Relaxed structures: CsInO2

Films of CsInO2 with (11-20) faces were cut to different thicknesses. Each has the bulk's composition, and bare surfaces. Indices refer to the conventional cell of the ordered crystal (P63/mmc). The in-plane lattice was held at the bulk's, and all atoms relaxed.

CsInO2 (P63/mmc), relaxed in PBEsol (VASP):
{"group": "P6_3/mmc", "cell": {"a": 3.416, "c": 13.225}, "sites": [["Cs", "2c", "1/3", "2/3", 0.25], ["In", "2a", 0, 0, 0], ["O", "4f", "1/3", "2/3", 0.5829]]}

The (11-20) surface of CsInO2 (P63/mmc), 3.4 Å film, relaxed in PBEsol (VASP):
16
Lattice="13.2251 0 0 0 5.9169 0 0 0 14.7081" pbc="T T F"
Cs 9.919 0.395 5.928
Cs 3.306 5.522 5.928
O 1.243 1.428 6.588
O 5.369 1.428 6.588
O 7.856 4.489 6.588
O 11.982 4.489 6.588
In 0 2.958 7.202
In 6.613 2.958 7.202
In 0 0 7.506
In 6.613 0 7.506
O 7.856 1.531 8.12
O 11.982 1.531 8.12
O 1.243 4.386 8.12
O 5.369 4.386 8.12
Cs 3.306 2.564 8.78
Cs 9.919 3.353 8.78

The (11-20) surface of CsInO2 (P63/mmc), 5.1 Å film, relaxed in PBEsol (VASP):
24
Lattice="13.2251 0 0 0 5.9169 0 0 0 16.4162" pbc="T T F"
Cs 9.919 0.432 5.861
Cs 3.306 5.485 5.861
O 1.046 1.251 6.53
O 5.567 1.251 6.53
O 7.658 4.666 6.53
O 12.179 4.666 6.53
In 0 2.958 6.753
In 6.613 2.958 6.753
In 0 0 8.208
In 6.613 0 8.208
O 7.846 1.784 8.208
O 11.992 1.784 8.208
Cs 3.306 2.232 8.208
Cs 9.919 3.685 8.208
O 1.233 4.133 8.208
O 5.379 4.133 8.208
In 0 2.958 9.663
In 6.613 2.958 9.663
O 1.046 1.251 9.886
O 5.567 1.251 9.886
O 7.658 4.666 9.886
O 12.179 4.666 9.886
Cs 9.919 0.432 10.555
Cs 3.306 5.485 10.555

The (11-20) surface of CsInO2 (P63/mmc), 6.8 Å film, relaxed in PBEsol (VASP):
32
Lattice="13.2251 0 0 0 5.9169 0 0 0 18.1242" pbc="T T F"
Cs 9.919 0.406 5.571
Cs 3.306 5.511 5.571
O 1.15 1.371 6.295
O 5.462 1.371 6.295
O 7.763 4.546 6.295
O 12.075 4.546 6.295
In 0 2.958 6.944
In 6.613 2.958 6.944
In 0 0 7.441
In 6.613 0 7.441
O 7.873 1.57 7.938
O 11.964 1.57 7.938
O 1.261 4.347 7.938
O 5.352 4.347 7.938
Cs 3.306 2.291 8.132
Cs 9.919 3.626 8.132
Cs 9.919 0.667 9.992
Cs 3.306 5.249 9.992
O 1.261 1.388 10.186
O 5.352 1.388 10.186
O 7.873 4.529 10.186
O 11.964 4.529 10.186
In 0 2.958 10.684
In 6.613 2.958 10.684
In 0 0 11.18
In 6.613 0 11.18
O 7.763 1.587 11.829
O 12.075 1.587 11.829
O 1.15 4.33 11.829
O 5.462 4.33 11.829
Cs 3.306 2.552 12.553
Cs 9.919 3.364 12.553

The (11-20) surface of CsInO2 (P63/mmc), 8.5 Å film, relaxed in PBEsol (VASP):
40
Lattice="13.2251 0 0 0 5.9169 0 0 0 19.8323" pbc="T T F"
Cs 9.919 0.421 5.697
Cs 3.306 5.496 5.697
O 1.046 1.227 6.516
O 5.567 1.227 6.516
O 7.659 4.69 6.516
O 12.179 4.69 6.516
In 0 2.958 6.834
In 6.613 2.958 6.834
Cs 3.306 2.152 8.082
Cs 9.919 3.765 8.082
In 0 0 8.166
In 6.613 0 8.166
O 7.791 1.862 8.247
O 12.047 1.862 8.247
O 1.179 4.055 8.247
O 5.434 4.055 8.247
Cs 9.919 0.799 9.916
O 1.049 1.064 9.916
O 5.564 1.064 9.916
In 0 2.958 9.916
In 6.613 2.958 9.916
O 7.661 4.853 9.916
O 12.176 4.853 9.916
Cs 3.306 5.117 9.916
O 7.791 1.862 11.585
O 12.047 1.862 11.585
O 1.179 4.055 11.585
O 5.434 4.055 11.585
In 0 0 11.667
In 6.613 0 11.667
Cs 3.306 2.152 11.751
Cs 9.919 3.765 11.751
In 0 2.958 12.998
In 6.613 2.958 12.998
O 1.046 1.227 13.316
O 5.567 1.227 13.316
O 7.659 4.69 13.316
O 12.179 4.69 13.316
Cs 9.919 0.421 14.135
Cs 3.306 5.496 14.135
